Relaxed structures: CsAgO

The amount of Pb in CsAgO was varied, by putting it in place of one Ag atom in cells of 36 and 12 atoms. In each cell the atoms and the lattice relaxed.

Pb substituting for Ag in CsAgO (I4/mmm), 8.33% Pb, spin-polarized, relaxed in PBEsol (VASP):
{"group": "Fmm2", "cell": {"a": 14.506, "b": 18.288, "c": 14.536}, "sites": [["Ag", "4a", 0, 0, 0.9277], ["Ag", "8c", 0, 0.16, 0.4382], ["Ag", "8c", 0, 0.1654, 0.7223], ["Ag", "8d", 0.1281, 0, 0.0743], ["Ag", "16e", 0.14, 0.1673, 0.5816], ["Cs", "8d", 0.163, 0, 0.736], ["Cs", "8d", 0.1667, 0, 0.4574], ["Cs", "16e", 0.1519, 0.1691, 0.9272], ["Cs", "16e", 0.1552, 0.1674, 0.2366], ["O", "8d", 0.1314, 0, 0.2118], ["O", "8d", 0.1391, 0, 0.9342], ["O", "16e", 0.1404, 0.1664, 0.7219], ["O", "16e", 0.142, 0.1651, 0.4416], ["Pb", "4a", 0, 0, 0.2874]]}

Pb substituting for Ag in CsAgO (I4/mmm), 25% Pb, spin-polarized, relaxed in PBEsol (VASP):
12
Lattice="0 0 6.0243 5.1434 5.1434 -3.0121 -5.3563 5.3563 3.0121" pbc="T T T"
Cs 2.929 5.518 -1.506
O 0.024 2.207 1.506
Ag 1.606 3.537 1.506
Ag -1.266 3.796 1.506
O 2.936 5.12 1.506
O -2.707 5.189 1.506
Ag 1.348 6.41 1.506
Pb -2.178 7.321 1.506
O -0.045 7.851 1.506
Cs -0.374 2.214 4.518
Cs -3.466 5.226 4.518
Cs -0.083 8.61 4.518
